Relaxed structures: Zn2STe

In Zn2STe, every Zn atom was replaced by Mg, Cu, Cd or Hg. Each began in the structure of Zn2STe, and the atoms and the lattice relaxed within its symmetry.

Zn2STe (R3m), relaxed in r2SCAN (VASP):
{"group": "R3m", "cell": {"a": 4.073, "c": 60.044}, "sites": [["S", "3a", 0, 0, 0.2377], ["S", "3a", 0, 0, 0.349], ["S", "3a", 0, 0, 0.7322], ["Te", "3a", 0, 0, 0.4552], ["Te", "3a", 0, 0, 0.8494], ["Te", "3a", 0, 0, 0.9607], ["Zn", "3a", 0, 0, 0.0047], ["Zn", "3a", 0, 0, 0.2765], ["Zn", "3a", 0, 0, 0.388], ["Zn", "3a", 0, 0, 0.4988], ["Zn", "3a", 0, 0, 0.7709], ["Zn", "3a", 0, 0, 0.8934]]}

Zn2STe (R3m), relaxed in PBEsol (VASP):
{"group": "R3m", "cell": {"a": 4.044, "c": 59.692}, "sites": [["S", "3a", 0, 0, 0.2376], ["S", "3a", 0, 0, 0.349], ["S", "3a", 0, 0, 0.7322], ["Te", "3a", 0, 0, 0.4553], ["Te", "3a", 0, 0, 0.8495], ["Te", "3a", 0, 0, 0.9607], ["Zn", "3a", 0, 0, 0.0048], ["Zn", "3a", 0, 0, 0.2764], ["Zn", "3a", 0, 0, 0.388], ["Zn", "3a", 0, 0, 0.4988], ["Zn", "3a", 0, 0, 0.7709], ["Zn", "3a", 0, 0, 0.8935]]}

Mg2STe (R3m), relaxed in r2SCAN (VASP):
{"group": "R3m", "cell": {"a": 4.28, "c": 62.997}, "sites": [["Mg", "3a", 0, 0, 0.0053], ["Mg", "3a", 0, 0, 0.2764], ["Mg", "3a", 0, 0, 0.3879], ["Mg", "3a", 0, 0, 0.4989], ["Mg", "3a", 0, 0, 0.7699], ["Mg", "3a", 0, 0, 0.8945], ["S", "3a", 0, 0, 0.2377], ["S", "3a", 0, 0, 0.349], ["S", "3a", 0, 0, 0.7312], ["Te", "3a", 0, 0, 0.4546], ["Te", "3a", 0, 0, 0.8501], ["Te", "3a", 0, 0, 0.961]]}

Mg2STe (R3m), relaxed in PBEsol (VASP):
{"group": "R3m", "cell": {"a": 4.269, "c": 62.794}, "sites": [["Mg", "3a", 0, 0, 0.1053], ["Mg", "3a", 0, 0, 0.2302], ["Mg", "3a", 0, 0, 0.5011], ["Mg", "3a", 0, 0, 0.612], ["Mg", "3a", 0, 0, 0.7237], ["Mg", "3a", 0, 0, 0.9945], ["S", "3a", 0, 0, 0.269], ["S", "3a", 0, 0, 0.651], ["S", "3a", 0, 0, 0.7625], ["Te", "3a", 0, 0, 0.0389], ["Te", "3a", 0, 0, 0.1497], ["Te", "3a", 0, 0, 0.5454]]}

Cu2STe (R3m), relaxed in PBEsol (VASP):
{"group": "R3m", "cell": {"a": 3.713, "c": 60.439}, "sites": [["Cu", "3a", 0, 0, 0.0059], ["Cu", "3a", 0, 0, 0.2747], ["Cu", "3a", 0, 0, 0.3865], ["Cu", "3a", 0, 0, 0.4971], ["Cu", "3a", 0, 0, 0.7671], ["Cu", "3a", 0, 0, 0.8948], ["S", "3a", 0, 0, 0.2386], ["S", "3a", 0, 0, 0.3492], ["S", "3a", 0, 0, 0.7311], ["Te", "3a", 0, 0, 0.456], ["Te", "3a", 0, 0, 0.852], ["Te", "3a", 0, 0, 0.9636]]}

Cd2STe (R3m), relaxed in r2SCAN (VASP):
{"group": "R3m", "cell": {"a": 4.4, "c": 64.826}, "sites": [["Cd", "3a", 0, 0, 0.1066], ["Cd", "3a", 0, 0, 0.2288], ["Cd", "3a", 0, 0, 0.5011], ["Cd", "3a", 0, 0, 0.6119], ["Cd", "3a", 0, 0, 0.7233], ["Cd", "3a", 0, 0, 0.9954], ["S", "3a", 0, 0, 0.2681], ["S", "3a", 0, 0, 0.6513], ["S", "3a", 0, 0, 0.7626], ["Te", "3a", 0, 0, 0.0392], ["Te", "3a", 0, 0, 0.1504], ["Te", "3a", 0, 0, 0.5446]]}

Cd2STe (R3m), relaxed in PBEsol (VASP):
{"group": "R3m", "cell": {"a": 4.356, "c": 64.296}, "sites": [["Cd", "3a", 0, 0, 0.1065], ["Cd", "3a", 0, 0, 0.2289], ["Cd", "3a", 0, 0, 0.5012], ["Cd", "3a", 0, 0, 0.6119], ["Cd", "3a", 0, 0, 0.7234], ["Cd", "3a", 0, 0, 0.9954], ["S", "3a", 0, 0, 0.2681], ["S", "3a", 0, 0, 0.6513], ["S", "3a", 0, 0, 0.7627], ["Te", "3a", 0, 0, 0.0392], ["Te", "3a", 0, 0, 0.1503], ["Te", "3a", 0, 0, 0.5446]]}

Hg2STe (R3m), relaxed in r2SCAN (VASP):
{"group": "R3m", "cell": {"a": 4.422, "c": 65.325}, "sites": [["Hg", "3a", 0, 0, 0.0043], ["Hg", "3a", 0, 0, 0.2767], ["Hg", "3a", 0, 0, 0.3881], ["Hg", "3a", 0, 0, 0.4987], ["Hg", "3a", 0, 0, 0.7714], ["Hg", "3a", 0, 0, 0.8931], ["S", "3a", 0, 0, 0.2375], ["S", "3a", 0, 0, 0.3487], ["S", "3a", 0, 0, 0.7324], ["Te", "3a", 0, 0, 0.4557], ["Te", "3a", 0, 0, 0.8495], ["Te", "3a", 0, 0, 0.9607]]}

Hg2STe (R3m), relaxed in PBEsol (VASP):
{"group": "R3m", "cell": {"a": 4.38, "c": 64.8}, "sites": [["Hg", "3a", 0, 0, 0.1068], ["Hg", "3a", 0, 0, 0.2286], ["Hg", "3a", 0, 0, 0.5013], ["Hg", "3a", 0, 0, 0.6118], ["Hg", "3a", 0, 0, 0.7235], ["Hg", "3a", 0, 0, 0.9957], ["S", "3a", 0, 0, 0.2677], ["S", "3a", 0, 0, 0.6513], ["S", "3a", 0, 0, 0.7627], ["Te", "3a", 0, 0, 0.0392], ["Te", "3a", 0, 0, 0.1504], ["Te", "3a", 0, 0, 0.5443]]}
